Sr3Nb2HfO9 (P-3m1)

Sr3Nb2HfO9 was derived from Sr3Nb2TiO9 (P-3m1; itself made from SrNbO3 by substitution) by replacing Ti by Hf.

The geometry is from PBEsol (VASP, 520 eV cutoff) under symmetry constraints. Values from the machine-learned potential SevenNet-l3i5 follow a separate relaxation.

Computing times, on virtual CPUs of a shared server
Method | k-points | One run
PBEsol (VASP) | 7×7×5 | 3.5 min on 2 CPUs
SevenNet-l3i5 | n/a | under 1 s on 1 CPU
One run is the wall time to compute the 15-atom cell from scratch, at fixed geometry with those k-points, plus any analysis of its bands, orbitals and charges, which differs between methods.

A machine-learned potential finds that this structure, once disturbed, distorts and gains at least 8 meV per atom. The density of states is a broadened average over interpolated bands, and can be 20% or more from the value at the Fermi level itself.

data_Sr3Nb2HfO9
_symmetry_space_group_name_H-M 'P-3m1'
_symmetry_Int_Tables_number 164
_cell_length_a 5.724
_cell_length_b 5.724
_cell_length_c 6.991
_cell_angle_alpha 90
_cell_angle_beta 90
_cell_angle_gamma 120
loop_
_atom_site_label
_atom_site_fract_x
_atom_site_fract_y
_atom_site_fract_z
O1 0 0.5 0
O2 0.1684 0.3367 0.33
Hf1 0 0 0.5
Sr1 0.6667 0.3333 0.3356
Sr2 0 0 0
Nb1 0.3333 0.6667 0.1617

At 0 K, SevenNet-l3i5 finds it unstable, with imaginary vibration at the zone centre (down to 58i cm⁻¹).

Formation energy (eV/atom): PBEsol gives −3.123, SevenNet-l3i5 gives −2.932
Volume per atom (Å³): PBEsol gives 13.22, SevenNet-l3i5 gives 13.86
Bulk modulus (GPa): SevenNet-l3i5 gives 168
Density of states within 0.4 eV of E_F (states/eV per atom): PBEsol gives 0.23

It has no band gap in PBEsol, and the states at the Fermi level are mainly Nb d.